Relaxed structures: YGaAl6N8

One point defect at a time was put into YGaAl6N8: Al vacancy (site 1 of 3); Ga-on-Al antisite (site 1 of 3); Cu interstitial. The perfect cell has 32 atoms. Its lattice was held, and the atoms relaxed.

YGaAl6N8 (P-42m), relaxed in r2SCAN:
{"group": "P-42m", "cell": {"a": 4.504, "c": 8.978}, "sites": [["Al", "1b", 0.5, 0.5, 0.5], ["Al", "1d", 0.5, 0.5, 0], ["Al", "4m", 0, 0.5, 0.2605], ["Ga", "1c", 0, 0, 0.5], ["N", "4n", 0.2523, 0.2523, 0.6222], ["N", "4n", 0.2759, 0.2759, 0.1427], ["Y", "1a", 0, 0, 0]]}

YGaAl6N8 (P-42m), relaxed in PBEsol:
{"group": "P-42m", "cell": {"a": 4.505, "c": 8.983}, "sites": [["Al", "1b", 0.5, 0.5, 0.5], ["Al", "1d", 0.5, 0.5, 0], ["Al", "4m", 0, 0.5, 0.2602], ["Ga", "1c", 0, 0, 0.5], ["N", "4n", 0.2522, 0.2522, 0.6223], ["N", "4n", 0.2751, 0.2751, 0.1422], ["Y", "1a", 0, 0, 0]]}

A neutral Al vacancy (site 1 of 3) in YGaAl6N8 (P-42m), 32-atom cell, spin-polarized, relaxed in r2SCAN (doubtful: the cell, or its vacuum, may be too small for this result):
31
Lattice="-4.5041 4.5041 0 -4.5041 -4.5041 0 4.5041 0 8.9785" pbc="T T T"
Y -4.395 -0.156 0.122
Y -0.109 0.156 0.122
N -2.436 -0.776 0.966
N -2.068 0.776 0.966
N -5.697 1.211 1.229
N -3.312 3.293 1.229
Al -6.756 0 2.263
Al -4.504 2.252 2.319
Al -2.252 0 2.623
N -3.201 -3.492 3.497
N -1.08 -1.154 3.46
N -5.808 -1.013 3.497
N -3.424 1.154 3.46
Al -2.205 -2.274 4.531
Ga -4.549 -0.008 4.535
Ga 0.045 0.008 4.535
Al -2.299 2.274 4.531
N -3.329 -1.129 5.562
N -1.175 1.129 5.562
N -1.116 -3.349 5.666
N 1.116 -1.156 5.666
Al 0 2.252 6.545
Al 2.252 0 6.639
Al 0 -2.252 6.699
Al -2.252 0 6.682
N 1.061 1.155 7.595
N -1.061 3.349 7.595
N -1.278 -1.294 7.784
N -3.226 1.294 7.784
Al 1.975 2.231 8.829
Al -1.975 2.273 8.829

A neutral Al vacancy (site 1 of 3) in YGaAl6N8 (P-42m), 32-atom cell, spin-polarized, relaxed in PBEsol (doubtful: the cell, or its vacuum, may be too small for this result):
31
Lattice="-4.5051 4.5051 0 -4.5051 -4.5051 0 4.5051 0 8.9829" pbc="T T T"
Y -4.396 -0.162 0.127
Y -0.11 0.162 0.127
N -2.42 -0.758 0.955
N -2.085 0.758 0.955
N -5.694 1.207 1.224
N -3.316 3.298 1.224
Al -6.758 0 2.263
Al -4.505 2.253 2.313
Al -2.253 0 2.637
N -3.208 -3.488 3.493
N -1.074 -1.156 3.463
N -5.803 -1.017 3.493
N -3.431 1.156 3.463
Al -2.206 -2.277 4.531
Ga -4.554 -0.011 4.537
Ga 0.049 0.011 4.537
Al -2.299 2.277 4.531
N -3.327 -1.127 5.564
N -1.178 1.127 5.564
N -1.118 -3.35 5.671
N 1.118 -1.155 5.671
Al 0 2.253 6.544
Al 2.253 0 6.649
Al 0 -2.253 6.707
Al -2.253 0 6.691
N 1.047 1.144 7.604
N -1.047 3.361 7.604
N -1.276 -1.292 7.794
N -3.229 1.292 7.794
Al 1.967 2.232 8.83
Al -1.967 2.274 8.83

A neutral Ga-on-Al antisite (site 1 of 3) in YGaAl6N8 (P-42m), 32-atom cell, relaxed in r2SCAN:
32
Lattice="-4.5041 4.5041 0 -4.5041 -4.5041 0 4.5041 0 8.9785" pbc="T T T"
N -3.221 -1.219 1.249
N -1.283 1.219 1.249
N -5.745 1.239 1.281
N -3.263 3.265 1.281
Ga -4.504 -2.252 2.335
Al -6.756 0 2.335
Al -2.252 0 2.342
Al -4.504 2.252 2.339
N -3.341 -3.39 3.422
N -5.668 -1.114 3.422
N -1.135 -1.136 3.394
N -3.369 1.136 3.394
Al -2.244 -2.249 4.499
Ga -4.504 0.007 4.498
Ga 0 -0.007 4.498
Al -2.26 2.249 4.499
N -1.133 -3.364 5.597
N -3.366 -1.135 5.585
N 1.133 -1.14 5.597
N -1.138 1.135 5.585
Al 0 -2.252 6.648
Al -2.252 0 6.64
Al 2.252 0 6.64
Al 0 2.252 6.632
N -1.247 -1.243 7.698
N -3.257 1.243 7.698
N 1.234 1.242 7.688
N -1.234 3.262 7.688
Y -0.001 -4.503 8.975
Y 0.001 -0.001 8.975
Al -2.238 2.25 8.966
Al 2.238 2.254 8.966

A neutral Ga-on-Al antisite (site 1 of 3) in YGaAl6N8 (P-42m), 32-atom cell, relaxed in PBEsol:
32
Lattice="-4.5051 4.5051 0 -4.5051 -4.5051 0 4.5051 0 8.9829" pbc="T T T"
N -3.227 -1.217 1.246
N -1.278 1.217 1.246
N -5.743 1.237 1.277
N -3.267 3.269 1.277
Ga -4.505 -2.253 2.333
Al -6.758 0 2.333
Al -2.253 0 2.341
Al -4.505 2.253 2.337
N -3.344 -3.39 3.422
N -5.666 -1.115 3.422
N -1.135 -1.136 3.395
N -3.37 1.136 3.395
Al -2.245 -2.25 4.501
Ga -4.505 0.007 4.5
Ga -0.001 -0.007 4.5
Al -2.26 2.25 4.501
N -1.133 -3.366 5.599
N -3.368 -1.134 5.588
N 1.133 -1.139 5.599
N -1.138 1.134 5.588
Al -2.253 0 6.645
Al 2.253 0 6.646
Al 0 2.253 6.638
Al 0 -2.253 6.653
N -1.244 -1.24 7.706
N -3.262 1.24 7.706
N 1.231 1.239 7.696
N -1.231 3.266 7.696
Y 0 -4.504 8.979
Y 0 -0.001 8.979
Al -2.239 2.25 8.971
Al 2.239 2.255 8.971

A neutral Cu interstitial in YGaAl6N8 (P-42m), 32-atom cell, spin-polarized, relaxed in r2SCAN:
{"group": "F222", "cell": {"a": 9.008, "b": 9.008, "c": 17.957}, "sites": [["Al", "8f", 0, 0.2459, 0.5], ["Al", "8g", 0, 0, 0.1345], ["Al", "8g", 0, 0, 0.3664], ["Al", "8h", 0.25, 0.25, 0.1312], ["Al", "8h", 0.25, 0.25, 0.6301], ["Al", "8j", 0.0003, 0.25, 0.75], ["Cu", "4a", 0, 0, 0], ["Ga", "8i", 0.25, 0.0014, 0.75], ["N", "16k", 0.1052, 0.142, 0.4251], ["N", "16k", 0.1182, 0.1329, 0.9299], ["N", "16k", 0.124, 0.1262, 0.19], ["N", "16k", 0.1247, 0.1276, 0.6893], ["Y", "8e", 0.2238, 0, 0.5]]}

A neutral Cu interstitial in YGaAl6N8 (P-42m), 32-atom cell, spin-polarized, relaxed in PBEsol:
{"group": "F222", "cell": {"a": 9.01, "b": 9.01, "c": 17.966}, "sites": [["Al", "8f", 0, 0.2455, 0.5], ["Al", "8g", 0, 0, 0.1345], ["Al", "8g", 0, 0, 0.3664], ["Al", "8h", 0.25, 0.25, 0.1312], ["Al", "8h", 0.25, 0.25, 0.6296], ["Al", "8j", 0.0004, 0.25, 0.75], ["Cu", "4a", 0, 0, 0], ["Ga", "8i", 0.25, 0.0018, 0.75], ["N", "16k", 0.1054, 0.142, 0.4252], ["N", "16k", 0.1185, 0.1319, 0.9305], ["N", "16k", 0.1242, 0.1261, 0.1901], ["N", "16k", 0.1249, 0.1278, 0.6892], ["Y", "8e", 0.2232, 0, 0.5]]}
